Relaxed structures: HIrSSe

In HIrSSe, every H atom was replaced by Li or Na. Each began in the structure of HIrSSe, and the atoms and the lattice relaxed within its symmetry.

HIrSSe (R3m), relaxed in PBEsol (Quantum ESPRESSO):
{"group": "R3m", "cell": {"a": 3.686, "c": 18.136}, "sites": [["H", "3a", 0, 0, 0.5356], ["Ir", "3a", 0, 0, 0.0016], ["S", "3a", 0, 0, 0.613], ["Se", "3a", 0, 0, 0.4061]]}

HIrSSe (R3m), relaxed in r2SCAN (VASP):
{"group": "R3m", "cell": {"a": 3.699, "c": 18.81}, "sites": [["H", "3a", 0, 0, 0.5396], ["Ir", "3a", 0, 0, 0.0006], ["S", "3a", 0, 0, 0.6124], ["Se", "3a", 0, 0, 0.4038]]}

HIrSSe (R3m), relaxed in MS-PBEl (VASP):
{"group": "R3m", "cell": {"a": 3.701, "c": 19.65}, "sites": [["H", "3a", 0, 0, 0.545], ["Ir", "3a", 0, 0, 0.9988], ["S", "3a", 0, 0, 0.6144], ["Se", "3a", 0, 0, 0.3981]]}

HIrSSe (R3m), relaxed in PBE0 (VASP):
{"group": "R3m", "cell": {"a": 3.688, "c": 18.912}, "sites": [["H", "3a", 0, 0, 0.4617], ["Ir", "3a", 0, 0, 0.0023], ["S", "3a", 0, 0, 0.3898], ["Se", "3a", 0, 0, 0.6001]]}

HIrSSe (R3m), relaxed in vdW-DF2 (SIESTA):
{"group": "R3m", "cell": {"a": 3.815, "c": 19.274}, "sites": [["H", "3a", 0, 0, 0.5383], ["Ir", "3a", 0, 0, 0.0002], ["S", "3a", 0, 0, 0.6109], ["Se", "3a", 0, 0, 0.4069]]}

LiIrSSe (R3m), unstable to distortion according to a learned potential, relaxed in PBEsol (Quantum ESPRESSO):
{"group": "R3m", "cell": {"a": 3.689, "c": 21.137}, "sites": [["Ir", "3a", 0, 0, 0.0106], ["Li", "3a", 0, 0, 0.5178], ["S", "3a", 0, 0, 0.6252], ["Se", "3a", 0, 0, 0.4027]]}

LiIrSSe (R3m), unstable to distortion according to a learned potential, relaxed in r2SCAN (VASP):
{"group": "R3m", "cell": {"a": 3.709, "c": 21.28}, "sites": [["Ir", "3a", 0, 0, 0.0109], ["Li", "3a", 0, 0, 0.5176], ["S", "3a", 0, 0, 0.6242], ["Se", "3a", 0, 0, 0.4036]]}

LiIrSSe (R3m), unstable to distortion according to a learned potential, relaxed in MS-PBEl (VASP):
{"group": "R3m", "cell": {"a": 3.72, "c": 21.115}, "sites": [["Ir", "3a", 0, 0, 0.9913], ["Li", "3a", 0, 0, 0.4851], ["S", "3a", 0, 0, 0.3773], ["Se", "3a", 0, 0, 0.6002]]}

LiIrSSe (R3m), unstable to distortion according to a learned potential, relaxed in PBE0 (VASP):
{"group": "R3m", "cell": {"a": 3.7, "c": 21.146}, "sites": [["Ir", "3a", 0, 0, 0.011], ["Li", "3a", 0, 0, 0.5176], ["S", "3a", 0, 0, 0.6244], ["Se", "3a", 0, 0, 0.4033]]}

LiIrSSe (R3m), unstable to distortion according to a learned potential, relaxed in vdW-DF2 (SIESTA):
{"group": "R3m", "cell": {"a": 3.832, "c": 21.854}, "sites": [["Ir", "3a", 0, 0, 0.0098], ["Li", "3a", 0, 0, 0.5178], ["S", "3a", 0, 0, 0.6228], ["Se", "3a", 0, 0, 0.4059]]}

NaIrSSe (R3m), unstable to distortion according to a learned potential, relaxed in HSE06 (VASP):
{"group": "R3m", "cell": {"a": 3.71, "c": 23.118}, "sites": [["Ir", "3a", 0, 0, 0.0113], ["Na", "3a", 0, 0, 0.5171], ["S", "3a", 0, 0, 0.6295], ["Se", "3a", 0, 0, 0.3984]]}

NaIrSSe (R3m), unstable to distortion according to a learned potential, relaxed in PBEsol (Quantum ESPRESSO):
{"group": "R3m", "cell": {"a": 3.69, "c": 23.224}, "sites": [["Ir", "3a", 0, 0, 0.9916], ["Na", "3a", 0, 0, 0.4853], ["S", "3a", 0, 0, 0.3724], ["Se", "3a", 0, 0, 0.6047]]}

NaIrSSe (R3m), unstable to distortion according to a learned potential, relaxed in r2SCAN (VASP):
{"group": "R3m", "cell": {"a": 3.714, "c": 23.275}, "sites": [["Ir", "3a", 0, 0, 0.9913], ["Na", "3a", 0, 0, 0.4854], ["S", "3a", 0, 0, 0.3734], ["Se", "3a", 0, 0, 0.6038]]}

NaIrSSe (R3m), unstable to distortion according to a learned potential, relaxed in MS-PBEl (VASP):
{"group": "R3m", "cell": {"a": 3.722, "c": 23.285}, "sites": [["Ir", "3a", 0, 0, 0.0115], ["Na", "3a", 0, 0, 0.5171], ["S", "3a", 0, 0, 0.6304], ["Se", "3a", 0, 0, 0.3973]]}

NaIrSSe (R3m), unstable to distortion according to a learned potential, relaxed in PBE0 (VASP):
{"group": "R3m", "cell": {"a": 3.709, "c": 23.111}, "sites": [["Ir", "3a", 0, 0, 0.0114], ["Na", "3a", 0, 0, 0.5171], ["S", "3a", 0, 0, 0.6295], ["Se", "3a", 0, 0, 0.3984]]}

NaIrSSe (R3m), unstable to distortion according to a learned potential, relaxed in vdW-DF2 (SIESTA):
{"group": "R3m", "cell": {"a": 3.829, "c": 23.876}, "sites": [["Ir", "3a", 0, 0, 0.0103], ["Na", "3a", 0, 0, 0.5171], ["S", "3a", 0, 0, 0.6277], ["Se", "3a", 0, 0, 0.4012]]}
